Relaxed structures: MoSSe

In MoSSe, every Mo atom was replaced by Hf, W or Re. Each began in the structure of MoSSe, and the atoms and the lattice relaxed within its symmetry.

MoSSe (P3m1), relaxed in r2SCAN+D3(BJ):
{"group": "P3m1", "cell": {"a": 3.233, "c": 25.361}, "sites": [["Mo", "1a", 0, 0, 0.1286], ["Mo", "1a", 0, 0, 0.6192], ["Mo", "1c", "2/3", "1/3", 0.3786], ["Mo", "1c", "2/3", "1/3", 0.8691], ["S", "1a", 0, 0, 0.3181], ["S", "1a", 0, 0, 0.4391], ["S", "1a", 0, 0, 0.8092], ["S", "1c", "2/3", "1/3", 0.5593], ["Se", "1a", 0, 0, 0.9358], ["Se", "1c", "2/3", "1/3", 0.0624], ["Se", "1c", "2/3", "1/3", 0.1948], ["Se", "1c", "2/3", "1/3", 0.6859]]}

MoSSe (P3m1), relaxed in rVV10:
{"group": "P3m1", "cell": {"a": 3.284, "c": 25.552}, "sites": [["Mo", "1a", 0, 0, 0.1289], ["Mo", "1a", 0, 0, 0.6188], ["Mo", "1c", "2/3", "1/3", 0.3788], ["Mo", "1c", "2/3", "1/3", 0.8687], ["S", "1a", 0, 0, 0.318], ["S", "1a", 0, 0, 0.4397], ["S", "1a", 0, 0, 0.8084], ["S", "1c", "2/3", "1/3", 0.5585], ["Se", "1a", 0, 0, 0.9362], ["Se", "1c", "2/3", "1/3", 0.0619], ["Se", "1c", "2/3", "1/3", 0.1959], ["Se", "1c", "2/3", "1/3", 0.6863]]}

HfSSe (P3m1), relaxed in r2SCAN+D3(BJ):
{"group": "P3m1", "cell": {"a": 3.588, "c": 25.523}, "sites": [["Hf", "1a", 0, 0, 0.1287], ["Hf", "1a", 0, 0, 0.6185], ["Hf", "1c", "2/3", "1/3", 0.3785], ["Hf", "1c", "2/3", "1/3", 0.8685], ["S", "1a", 0, 0, 0.3183], ["S", "1a", 0, 0, 0.4389], ["S", "1a", 0, 0, 0.8099], ["S", "1c", "2/3", "1/3", 0.5599], ["Se", "1a", 0, 0, 0.9357], ["Se", "1c", "2/3", "1/3", 0.0629], ["Se", "1c", "2/3", "1/3", 0.1945], ["Se", "1c", "2/3", "1/3", 0.6858]]}

HfSSe (P3m1), relaxed in rVV10:
{"group": "P3m1", "cell": {"a": 3.633, "c": 25.293}, "sites": [["Hf", "1a", 0, 0, 0.129], ["Hf", "1a", 0, 0, 0.6178], ["Hf", "1c", "2/3", "1/3", 0.3789], ["Hf", "1c", "2/3", "1/3", 0.8678], ["S", "1a", 0, 0, 0.3174], ["S", "1a", 0, 0, 0.4405], ["S", "1a", 0, 0, 0.8082], ["S", "1c", "2/3", "1/3", 0.5584], ["Se", "1a", 0, 0, 0.937], ["Se", "1c", "2/3", "1/3", 0.0614], ["Se", "1c", "2/3", "1/3", 0.1965], ["Se", "1c", "2/3", "1/3", 0.6871]]}

WSSe (P3m1), relaxed in rVV10 (doubtful: two programs disagree under rVV10):
{"group": "P3m1", "cell": {"a": 3.28, "c": 25.672}, "sites": [["S", "1a", 0, 0, 0.3179], ["S", "1a", 0, 0, 0.4397], ["S", "1a", 0, 0, 0.8084], ["S", "1c", "2/3", "1/3", 0.5585], ["Se", "1a", 0, 0, 0.9363], ["Se", "1c", "2/3", "1/3", 0.0617], ["Se", "1c", "2/3", "1/3", 0.1959], ["Se", "1c", "2/3", "1/3", 0.6864], ["W", "1a", 0, 0, 0.1288], ["W", "1a", 0, 0, 0.6189], ["W", "1c", "2/3", "1/3", 0.3788], ["W", "1c", "2/3", "1/3", 0.8688]]}

ReSSe (P3m1), unstable to distortion according to a learned potential, relaxed in r2SCAN+D3(BJ) (doubtful: two programs disagree under rVV10):
{"group": "P3m1", "cell": {"a": 3.294, "c": 24.487}, "sites": [["Re", "1a", 0, 0, 0.1282], ["Re", "1a", 0, 0, 0.619], ["Re", "1c", "2/3", "1/3", 0.3787], ["Re", "1c", "2/3", "1/3", 0.8681], ["S", "1a", 0, 0, 0.3198], ["S", "1a", 0, 0, 0.4374], ["S", "1a", 0, 0, 0.8102], ["S", "1c", "2/3", "1/3", 0.561], ["Se", "1a", 0, 0, 0.9364], ["Se", "1c", "2/3", "1/3", 0.0608], ["Se", "1c", "2/3", "1/3", 0.1943], ["Se", "1c", "2/3", "1/3", 0.6861]]}

ReSSe (P3m1), unstable to distortion according to a learned potential, relaxed in rVV10 (doubtful: two programs disagree under rVV10):
{"group": "P3m1", "cell": {"a": 3.273, "c": 25.264}, "sites": [["Re", "1a", 0, 0, 0.1302], ["Re", "1a", 0, 0, 0.616], ["Re", "1c", "2/3", "1/3", 0.379], ["Re", "1c", "2/3", "1/3", 0.8669], ["S", "1a", 0, 0, 0.3186], ["S", "1a", 0, 0, 0.4387], ["S", "1a", 0, 0, 0.8082], ["S", "1c", "2/3", "1/3", 0.5576], ["Se", "1a", 0, 0, 0.9379], ["Se", "1c", "2/3", "1/3", 0.0612], ["Se", "1c", "2/3", "1/3", 0.1986], ["Se", "1c", "2/3", "1/3", 0.6871]]}

HfSSe (P3m1), held on the lattice of MoSSe, relaxed in r2SCAN+D3(BJ):
{"group": "P3m1", "cell": {"a": 3.233, "c": 25.36}, "sites": [["Hf", "1a", 0, 0, 0.129], ["Hf", "1a", 0, 0, 0.618], ["Hf", "1c", "2/3", "1/3", 0.3789], ["Hf", "1c", "2/3", "1/3", 0.8681], ["S", "1a", 0, 0, 0.3148], ["S", "1a", 0, 0, 0.4429], ["S", "1a", 0, 0, 0.8053], ["S", "1c", "2/3", "1/3", 0.5553], ["Se", "1a", 0, 0, 0.9398], ["Se", "1c", "2/3", "1/3", 0.0581], ["Se", "1c", "2/3", "1/3", 0.1998], ["Se", "1c", "2/3", "1/3", 0.69]]}

HfSSe (P3m1), held on the lattice of MoSSe, relaxed in rVV10:
{"group": "P3m1", "cell": {"a": 3.284, "c": 25.551}, "sites": [["Hf", "1a", 0, 0, 0.1299], ["Hf", "1a", 0, 0, 0.6166], ["Hf", "1c", "2/3", "1/3", 0.3795], ["Hf", "1c", "2/3", "1/3", 0.867], ["S", "1a", 0, 0, 0.315], ["S", "1a", 0, 0, 0.4437], ["S", "1a", 0, 0, 0.8041], ["S", "1c", "2/3", "1/3", 0.5539], ["Se", "1a", 0, 0, 0.9405], ["Se", "1c", "2/3", "1/3", 0.0577], ["Se", "1c", "2/3", "1/3", 0.2018], ["Se", "1c", "2/3", "1/3", 0.6904]]}
